Relaxed structures: BaSrZrNbO6

In BaSrZrNbO6, every Sr atom was replaced by Ca, Sn or Pb. Each began in the structure of BaSrZrNbO6, and the atoms and the lattice relaxed within its symmetry.

BaCaZrNbO6 (F-43m), unstable to distortion according to a learned potential, relaxed in PBEsol (GPAW):
{"group": "F-43m", "cell": {"a": 8.162}, "sites": [["Ba", "4c", 0.25, 0.25, 0.25], ["Ca", "4d", 0.25, 0.25, 0.75], ["Nb", "4a", 0, 0, 0], ["O", "24f", 0, 0, 0.2454], ["Zr", "4b", 0, 0, 0.5]]}

BaCaZrNbO6 (F-43m), held on the lattice of BaSrZrNbO6, relaxed in PBEsol (GPAW):
{"group": "F-43m", "cell": {"a": 8.195}, "sites": [["Ba", "4c", 0.25, 0.25, 0.25], ["Ca", "4d", 0.25, 0.25, 0.75], ["Nb", "4a", 0, 0, 0], ["O", "24f", 0, 0, 0.2453], ["Zr", "4b", 0, 0, 0.5]]}
